Relaxed structures: NbO

In NbO, one Nb atom in 12 was replaced by Si, Ce or Gd. All runs used one cell of 24 atoms, in which the atoms and the lattice relaxed.

NbO (Pm-3m), relaxed in HSE12s:
{"group": "Pm-3m", "cell": {"a": 4.186}, "sites": [["Nb", "3c", 0, 0.5, 0.5], ["O", "3d", 0, 0, 0.5]]}

Si substituting for Nb in NbO (Pm-3m), 1 in 12, relaxed in PBEsol:
{"group": "Fmm2", "cell": {"a": 8.345, "b": 11.861, "c": 11.861}, "sites": [["Nb", "4a", 0, 0, 0.2536], ["Nb", "8c", 0, 0.2447, 0.5028], ["Nb", "16e", 0.2432, 0.1243, 0.8742], ["Nb", "16e", 0.2462, 0.1255, 0.1244], ["O", "8b", 0.25, 0.25, 0.2501], ["O", "8c", 0, 0.1149, 0.6252], ["O", "8c", 0, 0.1234, 0.3764], ["O", "8c", 0, 0.1267, 0.1265], ["O", "8c", 0, 0.1376, 0.8809], ["O", "8d", 0.242, 0, 0.9997], ["Si", "4a", 0, 0, 0.7294]]}

Si substituting for Nb in NbO (Pm-3m), 1 in 12, relaxed in r2SCAN:
{"group": "Fmm2", "cell": {"a": 8.402, "b": 11.943, "c": 11.937}, "sites": [["Nb", "4a", 0, 0, 0.255], ["Nb", "8c", 0, 0.2436, 0.5035], ["Nb", "16e", 0.242, 0.1239, 0.8741], ["Nb", "16e", 0.2447, 0.1263, 0.1238], ["O", "8b", 0.25, 0.25, 0.2504], ["O", "8c", 0, 0.1126, 0.6255], ["O", "8c", 0, 0.1232, 0.3765], ["O", "8c", 0, 0.1268, 0.1268], ["O", "8c", 0, 0.1401, 0.8821], ["O", "8d", 0.2405, 0, 0.9999], ["Si", "4a", 0, 0, 0.7247]]}

Si substituting for Nb in NbO (Pm-3m), 1 in 12, relaxed in HSE06:
{"group": "Fmm2", "cell": {"a": 8.352, "b": 11.886, "c": 11.872}, "sites": [["Nb", "4a", 0, 0, 0.2546], ["Nb", "8c", 0, 0.2441, 0.5034], ["Nb", "16e", 0.2421, 0.1242, 0.8741], ["Nb", "16e", 0.2454, 0.1261, 0.1239], ["O", "8b", 0.25, 0.25, 0.2501], ["O", "8c", 0, 0.1132, 0.6257], ["O", "8c", 0, 0.1231, 0.3765], ["O", "8c", 0, 0.1269, 0.1266], ["O", "8c", 0, 0.1392, 0.8812], ["O", "8d", 0.2415, 0, 0.9998], ["Si", "4a", 0, 0, 0.7275]]}

Ce substituting for Nb in NbO (Pm-3m), 1 in 12, relaxed in PBEsol:
{"group": "I4/mmm", "cell": {"a": 8.517, "c": 8.386}, "sites": [["Ce", "2a", 0, 0, 0], ["Nb", "2b", 0, 0, 0.5], ["Nb", "4c", 0, 0.5, 0], ["Nb", "16n", 0, 0.2548, 0.252], ["O", "8f", 0.25, 0.25, 0.25], ["O", "8i", 0, 0.2637, 0], ["O", "8j", 0, 0.2494, 0.5]]}

Ce substituting for Nb in NbO (Pm-3m), 1 in 12, relaxed in r2SCAN:
{"group": "I4/mmm", "cell": {"a": 8.574, "c": 8.444}, "sites": [["Ce", "2a", 0, 0, 0], ["Nb", "2b", 0, 0, 0.5], ["Nb", "4c", 0, 0.5, 0], ["Nb", "16n", 0, 0.2557, 0.2524], ["O", "8f", 0.25, 0.25, 0.25], ["O", "8i", 0, 0.2639, 0], ["O", "8j", 0, 0.2493, 0.5]]}

Ce substituting for Nb in NbO (Pm-3m), 1 in 12, relaxed in HSE06:
{"group": "I4/mmm", "cell": {"a": 8.523, "c": 8.416}, "sites": [["Ce", "2a", 0, 0, 0], ["Nb", "2b", 0, 0, 0.5], ["Nb", "4c", 0, 0.5, 0], ["Nb", "16n", 0, 0.2552, 0.2528], ["O", "8f", 0.25, 0.25, 0.25], ["O", "8i", 0, 0.2629, 0], ["O", "8j", 0, 0.2495, 0.5]]}

Gd substituting for Nb in NbO (Pm-3m), 1 in 12, spin-polarized, relaxed in PBEsol:
{"group": "I4/mmm", "cell": {"a": 8.493, "c": 8.391}, "sites": [["Gd", "2a", 0, 0, 0], ["Nb", "2b", 0, 0, 0.5], ["Nb", "4c", 0, 0.5, 0], ["Nb", "16n", 0, 0.2563, 0.2521], ["O", "8f", 0.25, 0.25, 0.25], ["O", "8i", 0, 0.2618, 0], ["O", "8j", 0, 0.2496, 0.5]]}

Gd substituting for Nb in NbO (Pm-3m), 1 in 12, spin-polarized, relaxed in r2SCAN:
{"group": "I4/mmm", "cell": {"a": 8.553, "c": 8.447}, "sites": [["Gd", "2a", 0, 0, 0], ["Nb", "2b", 0, 0, 0.5], ["Nb", "4c", 0, 0.5, 0], ["Nb", "16n", 0, 0.258, 0.2524], ["O", "8f", 0.25, 0.25, 0.25], ["O", "8i", 0, 0.262, 0], ["O", "8j", 0, 0.2495, 0.5]]}

Gd substituting for Nb in NbO (Pm-3m), 1 in 12, spin-polarized, relaxed in HSE12s:
{"group": "I4/mmm", "cell": {"a": 8.496, "c": 8.381}, "sites": [["Gd", "2a", 0, 0, 0], ["Nb", "2b", 0, 0, 0.5], ["Nb", "4c", 0, 0.5, 0], ["Nb", "16n", 0, 0.2581, 0.2527], ["O", "8f", 0.25, 0.25, 0.25], ["O", "8i", 0, 0.2624, 0], ["O", "8j", 0, 0.2497, 0.5]]}

Gd substituting for Nb in NbO (Pm-3m), 1 in 12, spin-polarized, relaxed in HSE06:
{"group": "I4/mmm", "cell": {"a": 8.517, "c": 8.404}, "sites": [["Gd", "2a", 0, 0, 0], ["Nb", "2b", 0, 0, 0.5], ["Nb", "4c", 0, 0.5, 0], ["Nb", "16n", 0, 0.2579, 0.2526], ["O", "8f", 0.25, 0.25, 0.25], ["O", "8i", 0, 0.2622, 0], ["O", "8j", 0, 0.2497, 0.5]]}
